Relaxed structures: BaTiO3

Biaxial strain was applied to BaTiO3 in the (001) plane. Positive strain is tensile. Indices refer to the conventional cell of the ordered crystal (C2221). The atoms and the rest of the lattice relaxed, so that the only stress is the imposed one.

BaTiO3 (C2221), +0.8% biaxial strain in the (001) plane, relaxed in PBEsol (VASP):
{"group": "C222_1", "cell": {"a": 5.755, "b": 9.929, "c": 13.85}, "sites": [["Ba", "4b", 0, 0.0004, 0.75], ["Ba", "8c", 0.0144, 0.3341, 0.5975], ["O", "4b", 0, 0.4804, 0.25], ["O", "8c", 0.0003, 0.1646, 0.4196], ["O", "8c", 0.2254, 0.256, 0.2526], ["O", "8c", 0.2478, 0.0823, 0.5811], ["O", "8c", 0.2479, 0.0836, 0.9195], ["Ti", "4a", 0.0249, 0, 0.5], ["Ti", "8c", 0.0219, 0.3319, 0.3465]]}

BaTiO3 (C2221), +1.6% biaxial strain in the (001) plane, relaxed in PBEsol (VASP):
{"group": "C222_1", "cell": {"a": 5.801, "b": 10.008, "c": 13.804}, "sites": [["Ba", "4b", 0, 0.0005, 0.75], ["Ba", "8c", 0.0172, 0.3345, 0.5978], ["O", "4b", 0, 0.4785, 0.25], ["O", "8c", 0.0002, 0.1643, 0.4196], ["O", "8c", 0.2247, 0.2556, 0.2529], ["O", "8c", 0.2475, 0.0823, 0.581], ["O", "8c", 0.2483, 0.0841, 0.9195], ["Ti", "4a", 0.029, 0, 0.5], ["Ti", "8c", 0.0252, 0.3312, 0.3468]]}

BaTiO3 (C2221), +2.4% biaxial strain in the (001) plane, relaxed in PBEsol (VASP):
{"group": "C222_1", "cell": {"a": 5.846, "b": 10.086, "c": 13.762}, "sites": [["Ba", "4b", 0, 0.0008, 0.75], ["Ba", "8c", 0.0196, 0.335, 0.598], ["O", "4b", 0, 0.4765, 0.25], ["O", "8c", 0, 0.1639, 0.4197], ["O", "8c", 0.2241, 0.255, 0.2531], ["O", "8c", 0.2472, 0.0822, 0.5809], ["O", "8c", 0.2489, 0.0846, 0.9195], ["Ti", "4a", 0.0321, 0, 0.5], ["Ti", "8c", 0.0277, 0.3304, 0.347]]}

BaTiO3 (C2221), +2.4% biaxial strain in the (001) plane, other dimensions held, relaxed in PBEsol (VASP):
{"group": "C222_1", "cell": {"a": 5.846, "b": 10.086, "c": 13.9}, "sites": [["Ba", "4b", 0, 0.0012, 0.75], ["Ba", "8c", 0.0203, 0.3353, 0.5975], ["O", "4b", 0, 0.4754, 0.25], ["O", "8c", 0.0005, 0.1636, 0.0805], ["O", "8c", 0.2243, 0.2543, 0.2536], ["O", "8c", 0.2464, 0.0822, 0.5807], ["O", "8c", 0.2499, 0.0852, 0.9192], ["Ti", "4a", 0.0332, 0, 0.5], ["Ti", "8c", 0.0289, 0.3298, 0.3465]]}
